Relaxed structures: Sc2PAs

In Sc2PAs, one As atom in 8 was replaced by Se, Sn or Sb. All runs used one cell of 32 atoms, in which the atoms and the lattice relaxed.

Sc2PAs (P4/mmm), relaxed in r2SCAN+rVV10 (our DFT code):
{"group": "P4/mmm", "cell": {"a": 3.807, "c": 5.383}, "sites": [["As", "1b", 0, 0, 0.5], ["P", "1c", 0.5, 0.5, 0], ["Sc", "1a", 0, 0, 0], ["Sc", "1d", 0.5, 0.5, 0.5]]}

Sc2PAs (P4/mmm), relaxed in optB88-vdW (CP2K):
{"group": "P4/mmm", "cell": {"a": 3.822, "c": 5.404}, "sites": [["As", "1b", 0, 0, 0.5], ["P", "1c", 0.5, 0.5, 0], ["Sc", "1a", 0, 0, 0], ["Sc", "1d", 0.5, 0.5, 0.5]]}

Se substituting for As in Sc2PAs (P4/mmm), 1 in 8, relaxed in r2SCAN (our DFT code):
{"group": "I4/mmm", "cell": {"a": 10.794, "c": 10.793}, "sites": [["As", "2a", 0, 0, 0], ["As", "4c", 0, 0.5, 0], ["As", "8h", 0.2496, 0.2496, 0.5], ["P", "16n", 0, 0.2494, 0.2506], ["Sc", "4d", 0, 0.5, 0.25], ["Sc", "4e", 0, 0, 0.2465], ["Sc", "8f", 0.25, 0.25, 0.25], ["Sc", "8i", 0, 0.25, 0], ["Sc", "8j", 0, 0.2536, 0.5], ["Se", "2b", 0, 0, 0.5]]}

Se substituting for As in Sc2PAs (P4/mmm), 1 in 8, relaxed in PBEsol (our DFT code):
{"group": "I4/mmm", "cell": {"a": 10.664, "c": 10.662}, "sites": [["As", "2a", 0, 0, 0], ["As", "4c", 0, 0.5, 0], ["As", "8h", 0.2497, 0.2497, 0.5], ["P", "16n", 0, 0.2495, 0.2505], ["Sc", "4d", 0, 0.5, 0.25], ["Sc", "4e", 0, 0, 0.2473], ["Sc", "8f", 0.25, 0.25, 0.25], ["Sc", "8i", 0, 0.25, 0], ["Sc", "8j", 0, 0.2528, 0.5], ["Se", "2b", 0, 0, 0.5]]}

Se substituting for As in Sc2PAs (P4/mmm), 1 in 8, relaxed in r2SCAN+rVV10 (our DFT code):
{"group": "I4/mmm", "cell": {"a": 10.763, "c": 10.762}, "sites": [["As", "2a", 0, 0, 0], ["As", "4c", 0, 0.5, 0], ["As", "8h", 0.2496, 0.2496, 0.5], ["P", "16n", 0, 0.2494, 0.2506], ["Sc", "4d", 0, 0.5, 0.25], ["Sc", "4e", 0, 0, 0.2467], ["Sc", "8f", 0.25, 0.25, 0.25], ["Sc", "8i", 0, 0.25, 0], ["Sc", "8j", 0, 0.2534, 0.5], ["Se", "2b", 0, 0, 0.5]]}

Se substituting for As in Sc2PAs (P4/mmm), 1 in 8, relaxed in optB88-vdW (CP2K):
{"group": "I4/mmm", "cell": {"a": 10.806, "c": 10.805}, "sites": [["As", "2a", 0, 0, 0], ["As", "4c", 0, 0.5, 0], ["As", "8h", 0.2496, 0.2496, 0.5], ["P", "16n", 0, 0.2495, 0.2506], ["Sc", "4d", 0, 0.5, 0.25], ["Sc", "4e", 0, 0, 0.2468], ["Sc", "8f", 0.25, 0.25, 0.25], ["Sc", "8i", 0, 0.25, 0], ["Sc", "8j", 0, 0.2533, 0.5], ["Se", "2b", 0, 0, 0.5]]}

Sn substituting for As in Sc2PAs (P4/mmm), 1 in 8, relaxed in r2SCAN (our DFT code):
{"group": "I4/mmm", "cell": {"a": 10.847, "c": 10.85}, "sites": [["As", "2b", 0, 0, 0.5], ["As", "4c", 0, 0.5, 0], ["As", "8h", 0.2498, 0.2498, 0.5], ["P", "16n", 0, 0.2505, 0.2505], ["Sc", "4d", 0, 0.5, 0.25], ["Sc", "4e", 0, 0, 0.2579], ["Sc", "8f", 0.25, 0.25, 0.25], ["Sc", "8i", 0, 0.2581, 0], ["Sc", "8j", 0, 0.25, 0.5], ["Sn", "2a", 0, 0, 0]]}

Sn substituting for As in Sc2PAs (P4/mmm), 1 in 8, relaxed in PBEsol (our DFT code):
{"group": "I4/mmm", "cell": {"a": 10.715, "c": 10.715}, "sites": [["As", "2b", 0, 0, 0.5], ["As", "4c", 0, 0.5, 0], ["As", "8h", 0.25, 0.25, 0.5], ["P", "16n", 0, 0.2503, 0.2503], ["Sc", "4d", 0, 0.5, 0.25], ["Sc", "4e", 0, 0, 0.2585], ["Sc", "8f", 0.25, 0.25, 0.25], ["Sc", "8i", 0, 0.2586, 0], ["Sc", "8j", 0, 0.25, 0.5], ["Sn", "2a", 0, 0, 0]]}

Sn substituting for As in Sc2PAs (P4/mmm), 1 in 8, relaxed in r2SCAN+rVV10 (our DFT code):
{"group": "I4/mmm", "cell": {"a": 10.816, "c": 10.818}, "sites": [["As", "2b", 0, 0, 0.5], ["As", "4c", 0, 0.5, 0], ["As", "8h", 0.2498, 0.2498, 0.5], ["P", "16n", 0, 0.2505, 0.2505], ["Sc", "4d", 0, 0.5, 0.25], ["Sc", "4e", 0, 0, 0.2579], ["Sc", "8f", 0.25, 0.25, 0.25], ["Sc", "8i", 0, 0.2581, 0], ["Sc", "8j", 0, 0.25, 0.5], ["Sn", "2a", 0, 0, 0]]}

Sn substituting for As in Sc2PAs (P4/mmm), 1 in 8, relaxed in optB88-vdW (CP2K):
{"group": "I4/mmm", "cell": {"a": 10.862, "c": 10.864}, "sites": [["As", "2b", 0, 0, 0.5], ["As", "4c", 0, 0.5, 0], ["As", "8h", 0.2498, 0.2498, 0.5], ["P", "16n", 0, 0.2505, 0.2505], ["Sc", "4d", 0, 0.5, 0.25], ["Sc", "4e", 0, 0, 0.2584], ["Sc", "8f", 0.25, 0.25, 0.25], ["Sc", "8i", 0, 0.2586, 0], ["Sc", "8j", 0, 0.25, 0.5], ["Sn", "2a", 0, 0, 0]]}

Sb substituting for As in Sc2PAs (P4/mmm), 1 in 8, relaxed in r2SCAN (our DFT code):
{"group": "I4/mmm", "cell": {"a": 10.855, "c": 10.854}, "sites": [["As", "2a", 0, 0, 0], ["As", "4c", 0, 0.5, 0], ["As", "8h", 0.2496, 0.2496, 0], ["P", "16n", 0, 0.2506, 0.2494], ["Sb", "2b", 0, 0, 0.5], ["Sc", "4d", 0, 0.5, 0.25], ["Sc", "4e", 0, 0, 0.2424], ["Sc", "8f", 0.25, 0.25, 0.25], ["Sc", "8i", 0, 0.25, 0], ["Sc", "8j", 0, 0.2576, 0.5]]}

Sb substituting for As in Sc2PAs (P4/mmm), 1 in 8, relaxed in PBEsol (our DFT code):
{"group": "I4/mmm", "cell": {"a": 10.719, "c": 10.718}, "sites": [["As", "2a", 0, 0, 0], ["As", "4c", 0, 0.5, 0], ["As", "8h", 0.2498, 0.2498, 0], ["P", "16n", 0, 0.2504, 0.2496], ["Sb", "2b", 0, 0, 0.5], ["Sc", "4d", 0, 0.5, 0.25], ["Sc", "4e", 0, 0, 0.2423], ["Sc", "8f", 0.25, 0.25, 0.25], ["Sc", "8i", 0, 0.25, 0], ["Sc", "8j", 0, 0.2578, 0.5]]}

Sb substituting for As in Sc2PAs (P4/mmm), 1 in 8, relaxed in r2SCAN+rVV10 (our DFT code):
{"group": "I4/mmm", "cell": {"a": 10.823, "c": 10.822}, "sites": [["As", "2a", 0, 0, 0], ["As", "4c", 0, 0.5, 0], ["As", "8h", 0.2496, 0.2496, 0], ["P", "16n", 0, 0.2505, 0.2495], ["Sb", "2b", 0, 0, 0.5], ["Sc", "4d", 0, 0.5, 0.25], ["Sc", "4e", 0, 0, 0.2425], ["Sc", "8f", 0.25, 0.25, 0.25], ["Sc", "8i", 0, 0.25, 0], ["Sc", "8j", 0, 0.2576, 0.5]]}

Sb substituting for As in Sc2PAs (P4/mmm), 1 in 8, relaxed in optB88-vdW (CP2K):
{"group": "I4/mmm", "cell": {"a": 10.866, "c": 10.866}, "sites": [["As", "2a", 0, 0, 0], ["As", "4c", 0, 0.5, 0], ["As", "8h", 0.2496, 0.2496, 0], ["P", "16n", 0, 0.2506, 0.2494], ["Sb", "2b", 0, 0, 0.5], ["Sc", "4d", 0, 0.5, 0.25], ["Sc", "4e", 0, 0, 0.2423], ["Sc", "8f", 0.25, 0.25, 0.25], ["Sc", "8i", 0, 0.25, 0], ["Sc", "8j", 0, 0.2578, 0.5]]}
